Relaxed structures: In3AlN4

In In3AlN4, every Al atom was replaced by B, Sc or Ga. Each began in the structure of In3AlN4, and the atoms and the lattice relaxed within its symmetry.

In3BN4 (Pm), unstable to distortion according to a learned potential, relaxed in r2SCAN (VASP):
{"group": "Pm", "cell": {"a": 5.331, "b": 3.378, "c": 5.774, "beta": 91.2}, "sites": [["B", "1a", 0.0202, 0, 0.136], ["In", "1a", 0.5058, 0, 0.859], ["In", "1b", 0.4936, 0.5, 0.3191], ["In", "1b", 0.9978, 0.5, 0.662], ["N", "1a", 0.2981, 0, 0.1729], ["N", "1a", 0.9063, 0, 0.8949], ["N", "1b", 0.3992, 0.5, 0.6692], ["N", "1b", 0.8991, 0.5, 0.2868]]}

In3ScN4 (Pm), relaxed in PBE (VASP):
{"group": "Pm", "cell": {"a": 5.703, "b": 3.571, "c": 6.17, "beta": 90.02}, "sites": [["In", "1a", 0.5001, 0, 0.8345], ["In", "1b", 0.5014, 0.5, 0.331], ["In", "1b", 0.9977, 0.5, 0.6655], ["N", "1a", 0.3685, 0, 0.1671], ["N", "1a", 0.8848, 0, 0.8423], ["N", "1b", 0.382, 0.5, 0.6656], ["N", "1b", 0.8875, 0.5, 0.325], ["Sc", "1a", 0.998, 0, 0.169]]}

In3GaN4 (Pm), held on the lattice of In3AlN4, relaxed in r2SCAN (VASP):
{"group": "Pm", "cell": {"a": 5.557, "b": 3.417, "c": 5.974, "beta": 90.25}, "sites": [["Ga", "1a", 0.002, 0, 0.8348], ["In", "1a", 0.5011, 0, 0.1591], ["In", "1b", 0.0005, 0.5, 0.3348], ["In", "1b", 0.5009, 0.5, 0.6734], ["N", "1a", 0.3505, 0, 0.8316], ["N", "1a", 0.8874, 0, 0.1433], ["N", "1b", 0.3854, 0.5, 0.3361], ["N", "1b", 0.8922, 0.5, 0.6868]]}

In3GaN4 (Pm), held on the lattice of In3AlN4, relaxed in PBE (VASP):
{"group": "Pm", "cell": {"a": 5.61, "b": 3.449, "c": 6.021, "beta": 90.22}, "sites": [["Ga", "1a", 0.0025, 0, 0.8351], ["In", "1a", 0.5012, 0, 0.1592], ["In", "1b", 0.0005, 0.5, 0.3348], ["In", "1b", 0.5011, 0.5, 0.6731], ["N", "1a", 0.3508, 0, 0.8315], ["N", "1a", 0.887, 0, 0.1437], ["N", "1b", 0.3849, 0.5, 0.3358], ["N", "1b", 0.892, 0.5, 0.6869]]}
